Relaxed structures: LuSc2N3

A uniaxial stress strained LuSc2N3 along [001]. Positive strain is tensile. Indices refer to the conventional cell of the ordered crystal (Immm). On the cubic axes of the simpler crystal in which Sc and Lu aren't told apart, [001] is of the type <110>. The atoms and the rest of the lattice relaxed, so that the only stress is the imposed one.

LuSc2N3 (Immm), relaxed in r2SCAN (VASP):
{"group": "Immm", "cell": {"a": 3.245, "b": 4.603, "c": 9.741}, "sites": [["Lu", "2c", 0, 0, 0.5], ["N", "2b", 0, 0.5, 0.5], ["N", "4j", 0, 0.5, 0.172], ["Sc", "4i", 0, 0, 0.1677]]}

LuSc2N3 (Immm), relaxed in WC (SIESTA):
{"group": "Immm", "cell": {"a": 3.222, "b": 4.566, "c": 9.666}, "sites": [["Lu", "2c", 0, 0, 0.5], ["N", "2b", 0, 0.5, 0.5], ["N", "4j", 0, 0.5, 0.172], ["Sc", "4i", 0, 0, 0.1676]]}

LuSc2N3 (Immm), +0.8% uniaxial strain along [001], relaxed in PBE (VASP):
{"group": "Immm", "cell": {"a": 3.251, "b": 4.606, "c": 9.844}, "sites": [["Lu", "2c", 0, 0, 0.5], ["N", "2b", 0, 0.5, 0.5], ["N", "4j", 0, 0.5, 0.1721], ["Sc", "4i", 0, 0, 0.168]]}

LuSc2N3 (Immm), +0.8% uniaxial strain along [001], relaxed in r2SCAN (VASP):
{"group": "Immm", "cell": {"a": 3.241, "b": 4.595, "c": 9.819}, "sites": [["Lu", "2c", 0, 0, 0.5], ["N", "2b", 0, 0.5, 0.5], ["N", "4j", 0, 0.5, 0.1719], ["Sc", "4i", 0, 0, 0.1679]]}

LuSc2N3 (Immm), +0.8% uniaxial strain along [001], relaxed in WC (SIESTA):
{"group": "Immm", "cell": {"a": 3.218, "b": 4.559, "c": 9.744}, "sites": [["Lu", "2c", 0, 0, 0.5], ["N", "2b", 0, 0.5, 0.5], ["N", "4j", 0, 0.5, 0.172], ["Sc", "4i", 0, 0, 0.1678]]}

LuSc2N3 (Immm), +1.6% uniaxial strain along [001], relaxed in PBE (VASP):
{"group": "Immm", "cell": {"a": 3.247, "b": 4.598, "c": 9.922}, "sites": [["Lu", "2c", 0, 0, 0.5], ["N", "2b", 0, 0.5, 0.5], ["N", "4j", 0, 0.5, 0.1721], ["Sc", "4i", 0, 0, 0.1681]]}

LuSc2N3 (Immm), +1.6% uniaxial strain along [001], relaxed in r2SCAN (VASP):
{"group": "Immm", "cell": {"a": 3.238, "b": 4.587, "c": 9.897}, "sites": [["Lu", "2c", 0, 0, 0.5], ["N", "2b", 0, 0.5, 0.5], ["N", "4j", 0, 0.5, 0.1719], ["Sc", "4i", 0, 0, 0.1681]]}

LuSc2N3 (Immm), +1.6% uniaxial strain along [001], relaxed in WC (SIESTA):
{"group": "Immm", "cell": {"a": 3.213, "b": 4.552, "c": 9.821}, "sites": [["Lu", "2c", 0, 0, 0.5], ["N", "2b", 0, 0.5, 0.5], ["N", "4j", 0, 0.5, 0.1719], ["Sc", "4i", 0, 0, 0.1679]]}

LuSc2N3 (Immm), +2.4% uniaxial strain along [001], relaxed in PBE (VASP):
{"group": "Immm", "cell": {"a": 3.244, "b": 4.59, "c": 10.0}, "sites": [["Lu", "2c", 0, 0, 0.5], ["N", "2b", 0, 0.5, 0.5], ["N", "4j", 0, 0.5, 0.1721], ["Sc", "4i", 0, 0, 0.1683]]}

LuSc2N3 (Immm), +2.4% uniaxial strain along [001], relaxed in r2SCAN (VASP):
{"group": "Immm", "cell": {"a": 3.235, "b": 4.578, "c": 9.975}, "sites": [["Lu", "2c", 0, 0, 0.5], ["N", "2b", 0, 0.5, 0.5], ["N", "4j", 0, 0.5, 0.1718], ["Sc", "4i", 0, 0, 0.1682]]}

LuSc2N3 (Immm), +2.4% uniaxial strain along [001], relaxed in WC (SIESTA):
{"group": "Immm", "cell": {"a": 3.21, "b": 4.544, "c": 9.898}, "sites": [["Lu", "2c", 0, 0, 0.5], ["N", "2b", 0, 0.5, 0.5], ["N", "4j", 0, 0.5, 0.1719], ["Sc", "4i", 0, 0, 0.1681]]}

LuSc2N3 (Immm), +2.4% uniaxial strain along [001], other dimensions held, relaxed in PBE (VASP):
{"group": "Immm", "cell": {"a": 3.254, "b": 4.614, "c": 10.0}, "sites": [["Lu", "2c", 0, 0, 0.5], ["N", "2b", 0, 0.5, 0.5], ["N", "4j", 0, 0.5, 0.1721], ["Sc", "4i", 0, 0, 0.1683]]}

LuSc2N3 (Immm), +2.4% uniaxial strain along [001], other dimensions held, relaxed in r2SCAN (VASP):
{"group": "Immm", "cell": {"a": 3.245, "b": 4.603, "c": 9.975}, "sites": [["Lu", "2c", 0, 0, 0.5], ["N", "2b", 0, 0.5, 0.5], ["N", "4j", 0, 0.5, 0.1719], ["Sc", "4i", 0, 0, 0.1682]]}

LuSc2N3 (Immm), +2.4% uniaxial strain along [001], other dimensions held, relaxed in WC (SIESTA):
{"group": "Immm", "cell": {"a": 3.222, "b": 4.566, "c": 9.898}, "sites": [["Lu", "2c", 0, 0, 0.5], ["N", "2b", 0, 0.5, 0.5], ["N", "4j", 0, 0.5, 0.1719], ["Sc", "4i", 0, 0, 0.1681]]}
